Relaxed structures: K2TaNbO6

In K2TaNbO6, every K atom was replaced by Na or Rb. Each began in the structure of K2TaNbO6, and the atoms and the lattice relaxed within its symmetry.

K2TaNbO6 (P4/mmm), relaxed in r2SCAN (VASP):
{"group": "P4/mmm", "cell": {"a": 4.012, "c": 8.026}, "sites": [["K", "2h", 0.5, 0.5, 0.2503], ["Nb", "1a", 0, 0, 0], ["O", "2e", 0, 0.5, 0.5], ["O", "2f", 0, 0.5, 0], ["O", "2g", 0, 0, 0.2516], ["Ta", "1b", 0, 0, 0.5]]}

K2TaNbO6 (P4/mmm), relaxed in optB88-vdW (SIESTA):
{"group": "P4/mmm", "cell": {"a": 4.014, "c": 8.03}, "sites": [["K", "2h", 0.5, 0.5, 0.2489], ["Nb", "1a", 0, 0, 0], ["O", "2e", 0, 0.5, 0.5], ["O", "2f", 0, 0.5, 0], ["O", "2g", 0, 0, 0.2504], ["Ta", "1b", 0, 0, 0.5]]}

Na2TaNbO6 (P4/mmm), unstable to distortion according to a learned potential, relaxed in r2SCAN (VASP):
{"group": "P4/mmm", "cell": {"a": 3.965, "c": 7.933}, "sites": [["Na", "2h", 0.5, 0.5, 0.251], ["Nb", "1a", 0, 0, 0], ["O", "2e", 0, 0.5, 0.5], ["O", "2f", 0, 0.5, 0], ["O", "2g", 0, 0, 0.2515], ["Ta", "1b", 0, 0, 0.5]]}

Na2TaNbO6 (P4/mmm), unstable to distortion according to a learned potential, relaxed in optB88-vdW (SIESTA):
{"group": "P4/mmm", "cell": {"a": 3.97, "c": 7.941}, "sites": [["Na", "2h", 0.5, 0.5, 0.2492], ["Nb", "1a", 0, 0, 0], ["O", "2e", 0, 0.5, 0.5], ["O", "2f", 0, 0.5, 0], ["O", "2g", 0, 0, 0.2502], ["Ta", "1b", 0, 0, 0.5]]}

Rb2TaNbO6 (P4/mmm), unstable to distortion according to a learned potential, relaxed in PBEsol (VASP):
{"group": "P4/mmm", "cell": {"a": 4.027, "c": 8.054}, "sites": [["Nb", "1a", 0, 0, 0], ["O", "2e", 0, 0.5, 0.5], ["O", "2f", 0, 0.5, 0], ["O", "2g", 0, 0, 0.2498], ["Rb", "2h", 0.5, 0.5, 0.249], ["Ta", "1b", 0, 0, 0.5]]}

Rb2TaNbO6 (P4/mmm), unstable to distortion according to a learned potential, relaxed in r2SCAN (VASP):
{"group": "P4/mmm", "cell": {"a": 4.054, "c": 8.111}, "sites": [["Nb", "1a", 0, 0, 0], ["O", "2e", 0, 0.5, 0.5], ["O", "2f", 0, 0.5, 0], ["O", "2g", 0, 0, 0.2518], ["Rb", "2h", 0.5, 0.5, 0.25], ["Ta", "1b", 0, 0, 0.5]]}

Rb2TaNbO6 (P4/mmm), unstable to distortion according to a learned potential, relaxed in optB88-vdW (SIESTA):
{"group": "P4/mmm", "cell": {"a": 4.057, "c": 8.116}, "sites": [["Nb", "1a", 0, 0, 0], ["O", "2e", 0, 0.5, 0.5], ["O", "2f", 0, 0.5, 0], ["O", "2g", 0, 0, 0.2505], ["Rb", "2h", 0.5, 0.5, 0.249], ["Ta", "1b", 0, 0, 0.5]]}

Rb2TaNbO6 (P4/mmm), held on the lattice of K2TaNbO6, relaxed in PBEsol (VASP):
{"group": "P4/mmm", "cell": {"a": 3.988, "c": 7.977}, "sites": [["Nb", "1a", 0, 0, 0], ["O", "2e", 0, 0.5, 0.5], ["O", "2f", 0, 0.5, 0], ["O", "2g", 0, 0, 0.2497], ["Rb", "2h", 0.5, 0.5, 0.2489], ["Ta", "1b", 0, 0, 0.5]]}

Rb2TaNbO6 (P4/mmm), held on the lattice of K2TaNbO6, relaxed in PBE (Quantum ESPRESSO):
{"group": "P4/mmm", "cell": {"a": 4.025, "c": 8.052}, "sites": [["Nb", "1a", 0, 0, 0], ["O", "2e", 0, 0.5, 0.5], ["O", "2f", 0, 0.5, 0], ["O", "2g", 0, 0, 0.2499], ["Rb", "2h", 0.5, 0.5, 0.249], ["Ta", "1b", 0, 0, 0.5]]}

Rb2TaNbO6 (P4/mmm), held on the lattice of K2TaNbO6, relaxed in r2SCAN (VASP):
{"group": "P4/mmm", "cell": {"a": 4.012, "c": 8.026}, "sites": [["Nb", "1a", 0, 0, 0], ["O", "2e", 0, 0.5, 0.5], ["O", "2f", 0, 0.5, 0], ["O", "2g", 0, 0, 0.2517], ["Rb", "2h", 0.5, 0.5, 0.25], ["Ta", "1b", 0, 0, 0.5]]}

Rb2TaNbO6 (P4/mmm), held on the lattice of K2TaNbO6, relaxed in optB88-vdW (SIESTA):
{"group": "P4/mmm", "cell": {"a": 4.014, "c": 8.03}, "sites": [["Nb", "1a", 0, 0, 0], ["O", "2e", 0, 0.5, 0.5], ["O", "2f", 0, 0.5, 0], ["O", "2g", 0, 0, 0.2504], ["Rb", "2h", 0.5, 0.5, 0.2491], ["Ta", "1b", 0, 0, 0.5]]}
